Relaxed structures: Fe2Pt5Ni7

The amount of Zn in Fe2Pt5Ni7 was varied, by putting it in place of one Ni atom (site 3 of 4) in cells of 28 and 14 atoms. In each cell the atoms and the lattice relaxed.

Fe2Pt5Ni7 (P4/mmm), spin-polarized, relaxed in r2SCAN (our DFT code):
{"group": "P4/mmm", "cell": {"a": 2.708, "c": 24.141}, "sites": [["Fe", "2g", 0, 0, 0.213], ["Ni", "1c", 0.5, 0.5, 0], ["Ni", "2h", 0.5, 0.5, 0.1493], ["Ni", "2h", 0.5, 0.5, 0.2765], ["Ni", "2h", 0.5, 0.5, 0.4259], ["Pt", "1b", 0, 0, 0.5], ["Pt", "2g", 0, 0, 0.0732], ["Pt", "2g", 0, 0, 0.3526]]}

Fe2Pt5Ni7 (P4/mmm), spin-polarized, relaxed in PBEsol (our DFT code):
{"group": "P4/mmm", "cell": {"a": 2.642, "c": 24.751}, "sites": [["Fe", "2g", 0, 0, 0.2133], ["Ni", "1c", 0.5, 0.5, 0], ["Ni", "2h", 0.5, 0.5, 0.1482], ["Ni", "2h", 0.5, 0.5, 0.2783], ["Ni", "2h", 0.5, 0.5, 0.4266], ["Pt", "1b", 0, 0, 0.5], ["Pt", "2g", 0, 0, 0.0732], ["Pt", "2g", 0, 0, 0.3532]]}

Fe2Pt5Ni7 (P4/mmm), spin-polarized, relaxed in AM05 (VASP):
{"group": "P4/mmm", "cell": {"a": 2.634, "c": 24.751}, "sites": [["Fe", "2g", 0, 0, 0.2133], ["Ni", "1c", 0.5, 0.5, 0], ["Ni", "2h", 0.5, 0.5, 0.148], ["Ni", "2h", 0.5, 0.5, 0.2785], ["Ni", "2h", 0.5, 0.5, 0.4266], ["Pt", "1b", 0, 0, 0.5], ["Pt", "2g", 0, 0, 0.0732], ["Pt", "2g", 0, 0, 0.3533]]}

Fe2Pt5Ni7 (P4/mmm), spin-polarized, relaxed in TM (VASP):
{"group": "P4/mmm", "cell": {"a": 2.653, "c": 24.683}, "sites": [["Fe", "2g", 0, 0, 0.2131], ["Ni", "1c", 0.5, 0.5, 0], ["Ni", "2h", 0.5, 0.5, 0.1475], ["Ni", "2h", 0.5, 0.5, 0.2785], ["Ni", "2h", 0.5, 0.5, 0.4265], ["Pt", "1b", 0, 0, 0.5], ["Pt", "2g", 0, 0, 0.0728], ["Pt", "2g", 0, 0, 0.3534]]}

Fe2Pt5Ni7 (P4/mmm), spin-polarized, relaxed in HSE06 (our DFT code):
{"group": "P4/mmm", "cell": {"a": 2.744, "c": 24.146}, "sites": [["Fe", "2g", 0, 0, 0.2126], ["Ni", "1c", 0.5, 0.5, 0], ["Ni", "2h", 0.5, 0.5, 0.1486], ["Ni", "2h", 0.5, 0.5, 0.2766], ["Ni", "2h", 0.5, 0.5, 0.4253], ["Pt", "1b", 0, 0, 0.5], ["Pt", "2g", 0, 0, 0.0743], ["Pt", "2g", 0, 0, 0.3508]]}

Fe2Pt5Ni7 (P4/mmm), spin-polarized, relaxed in HISS (our DFT code):
{"group": "P4/mmm", "cell": {"a": 2.78, "c": 23.806}, "sites": [["Fe", "2g", 0, 0, 0.2129], ["Ni", "1c", 0.5, 0.5, 0], ["Ni", "2h", 0.5, 0.5, 0.1471], ["Ni", "2h", 0.5, 0.5, 0.2786], ["Ni", "2h", 0.5, 0.5, 0.4258], ["Pt", "1b", 0, 0, 0.5], ["Pt", "2g", 0, 0, 0.0741], ["Pt", "2g", 0, 0, 0.3517]]}

Zn substituting for Ni (site 3 of 4) in Fe2Pt5Ni7 (P4/mmm), 7.14% Zn, spin-polarized, relaxed in r2SCAN (our DFT code):
{"group": "I4/mmm", "cell": {"a": 3.843, "c": 48.169}, "sites": [["Fe", "8g", 0, 0.5, 0.1069], ["Ni", "2b", 0, 0, 0.5], ["Ni", "4e", 0, 0, 0.0753], ["Ni", "4e", 0, 0, 0.1385], ["Ni", "4e", 0, 0, 0.213], ["Ni", "4e", 0, 0, 0.287], ["Ni", "4e", 0, 0, 0.3616], ["Ni", "4e", 0, 0, 0.4245], ["Pt", "4d", 0, 0.5, 0.25], ["Pt", "8g", 0, 0.5, 0.0375], ["Pt", "8g", 0, 0.5, 0.1765], ["Zn", "2a", 0, 0, 0]]}

Zn substituting for Ni (site 3 of 4) in Fe2Pt5Ni7 (P4/mmm), 7.14% Zn, spin-polarized, relaxed in PBEsol (our DFT code):
{"group": "I4/mmm", "cell": {"a": 3.759, "c": 49.234}, "sites": [["Fe", "8g", 0, 0.5, 0.1071], ["Ni", "2b", 0, 0, 0.5], ["Ni", "4e", 0, 0, 0.0749], ["Ni", "4e", 0, 0, 0.1395], ["Ni", "4e", 0, 0, 0.2134], ["Ni", "4e", 0, 0, 0.2866], ["Ni", "4e", 0, 0, 0.3606], ["Ni", "4e", 0, 0, 0.4251], ["Pt", "4d", 0, 0.5, 0.25], ["Pt", "8g", 0, 0.5, 0.0375], ["Pt", "8g", 0, 0.5, 0.1768], ["Zn", "2a", 0, 0, 0]]}

Zn substituting for Ni (site 3 of 4) in Fe2Pt5Ni7 (P4/mmm), 14.3% Zn, spin-polarized, relaxed in r2SCAN (our DFT code):
14
Lattice="2.7323 0 0 0 2.7323 0 0 0 23.9739" pbc="T T T"
Zn 1.366 1.366 0
Pt 0 0 1.833
Ni 1.366 1.366 3.647
Fe 0 0 5.145
Ni 1.366 1.366 6.657
Pt 0 0 8.471
Ni 1.366 1.366 10.218
Pt 0 0 11.987
Ni 1.366 1.366 13.756
Pt 0 0 15.503
Ni 1.366 1.366 17.317
Fe 0 0 18.829
Ni 1.366 1.366 20.327
Pt 0 0 22.141

Zn substituting for Ni (site 3 of 4) in Fe2Pt5Ni7 (P4/mmm), 14.3% Zn, spin-polarized, relaxed in PBEsol (our DFT code):
14
Lattice="2.6741 0 0 0 2.6741 0 0 0 24.4808" pbc="T T T"
Zn 1.337 1.337 0
Pt 0 0 1.872
Ni 1.337 1.337 3.702
Fe 0 0 5.266
Ni 1.337 1.337 6.838
Pt 0 0 8.666
Ni 1.337 1.337 10.452
Pt 0 0 12.24
Ni 1.337 1.337 14.029
Pt 0 0 15.815
Ni 1.337 1.337 17.643
Fe 0 0 19.214
Ni 1.337 1.337 20.779
Pt 0 0 22.609

Zn substituting for Ni (site 3 of 4) in Fe2Pt5Ni7 (P4/mmm), 14.3% Zn, spin-polarized, relaxed in AM05 (VASP):
14
Lattice="2.6642 0 0 0 2.6642 0 0 0 24.5294" pbc="T T T"
Zn 1.332 1.332 0
Pt 0 0 1.878
Ni 1.332 1.332 3.706
Fe 0 0 5.282
Ni 1.332 1.332 6.863
Pt 0 0 8.689
Ni 1.332 1.332 10.476
Pt 0 0 12.265
Ni 1.332 1.332 14.054
Pt 0 0 15.841
Ni 1.332 1.332 17.666
Fe 0 0 19.248
Ni 1.332 1.332 20.823
Pt 0 0 22.651

Zn substituting for Ni (site 3 of 4) in Fe2Pt5Ni7 (P4/mmm), 14.3% Zn, spin-polarized, relaxed in TM (VASP):
14
Lattice="2.7311 0 0 0 2.7311 0 0 0 23.5246" pbc="T T T"
Zn 1.366 1.366 0
Pt 0 0 1.816
Ni 1.366 1.366 3.598
Fe 0 0 5.054
Ni 1.366 1.366 6.521
Pt 0 0 8.297
Ni 1.366 1.366 10.025
Pt 0 0 11.762
Ni 1.366 1.366 13.5
Pt 0 0 15.228
Ni 1.366 1.366 17.004
Fe 0 0 18.471
Ni 1.366 1.366 19.927
Pt 0 0 21.709

Zn substituting for Ni (site 3 of 4) in Fe2Pt5Ni7 (P4/mmm), 14.3% Zn, spin-polarized, relaxed in HSE06 (our DFT code):
14
Lattice="2.7675 0 0 0 2.7675 0 0 0 23.9671" pbc="T T T"
Zn 1.384 1.384 0
Pt 0 0 1.814
Ni 1.384 1.384 3.592
Fe 0 0 5.12
Ni 1.384 1.384 6.645
Pt 0 0 8.42
Ni 1.384 1.384 10.198
Pt 0 0 11.984
Ni 1.384 1.384 13.769
Pt 0 0 15.547
Ni 1.384 1.384 17.322
Fe 0 0 18.847
Ni 1.384 1.384 20.376
Pt 0 0 22.153

Zn substituting for Ni (site 3 of 4) in Fe2Pt5Ni7 (P4/mmm), 14.3% Zn, spin-polarized, relaxed in HISS (our DFT code):
14
Lattice="2.8098 0 0 0 2.8098 0 0 0 23.4343" pbc="T T T"
Zn 1.405 1.405 0
Pt 0 0 1.749
Ni 1.405 1.405 3.473
Fe 0 0 5.005
Ni 1.405 1.405 6.529
Pt 0 0 8.248
Ni 1.405 1.405 9.983
Pt 0 0 11.717
Ni 1.405 1.405 13.451
Pt 0 0 15.187
Ni 1.405 1.405 16.905
Fe 0 0 18.429
Ni 1.405 1.405 19.961
Pt 0 0 21.685
